Crystal record: HfTiSn (I4mm)

This crystal was derived from HfNbSn (I4mm) by replacing Nb by Ti.

Structure relaxed by r2SCAN in our DFT code. Relaxed separately: the hybrid HSE06 (our DFT code).

Computing times, on virtual CPUs of a shared Intel Xeon server
Method | k-points | One run
r2SCAN (our DFT code) | 11×11×11 | 2.1 min on 1 CPU
OFR2 (VASP) | 11×11×11 | not given
r2SCAN+SOC (our DFT code) | 11×11×11 | 3 min on 1 CPU
HSE06 (our DFT code) | 10×10×10 | 91 s on 6 CPUs
One run is the wall time to compute the 3-atom cell from scratch, at fixed geometry with those k-points, plus any analysis of its bands, orbitals and charges, which differs between methods.

The plasma energy is the unscreened one, from the bands' slopes on the Fermi surface, which was sampled on a fine grid of its own, and not on the k-mesh. It is not the plasmon's energy, which is shifted by transitions between bands. Among metals that have been measured, Drude fits to optical data mostly come within 10% of such values for simple and noble metals. They are up to about 40% lower for transition metals and their compounds, and lower still for strongly correlated ones. The mean over directions is a root mean square, and can be far from the value in any one direction: here the values in the basal plane and along c differ by a factor of up to 1.5. Spin-orbit coupling can matter with Hf: in tests on metals with 5d elements, it lowered the plasma energy by 5% typically and 17% at most. The resistivity is only the part that phonons cause in a perfect, ordered crystal, by the Boltzmann equation with harmonic phonons and no thermal expansion. In tests, half of 74 compounds measured 1.1 to 2 times r2SCAN's value, or 1.2 to 2.1 times PBEsol's, in part from their defects. A quarter measured more, carbides often several times as much, and a few about a third less than was computed. Spin-orbit coupling is left out, and can matter with Hf: in tests with Ta, W, Re, Ir and Pt, leaving it out put the resistivity 4 to 36% low. The mean over directions is the inverse of the mean conductivity, and is near a polycrystal's value. HSE06 tends to make a metal's bands too wide and its moments too large, so a GGA is often nearer to measurement.

Tetragonal, I4mm (No. 107), with a = 3.564 Å, c = 9.443 Å
Ti 2a (0, 0, 0.667)
Sn 2a (0, 0, 0.323)
Hf 2a (0, 0, 0.999)

Property | Method and value
Formation energy (eV/atom) | r2SCAN gives −0.322, HSE06 gives −0.329
Volume per atom (Å³) | r2SCAN gives 19.99, HSE06 gives 19.94
Resistivity from phonons at 300 K (mean over directions), in μΩ cm | r2SCAN gives 62.4
Drude plasma energy (mean over directions), in eV | r2SCAN gives 2.46

It has no band gap in r2SCAN, and the states at the Fermi level are mainly Ti d and Hf d. It has none in HSE06 either.

At 0 K, r2SCAN finds no imaginary vibration in a supercell of 192 atoms, though PBEsol in our DFT code finds almost no stiffness against one strain.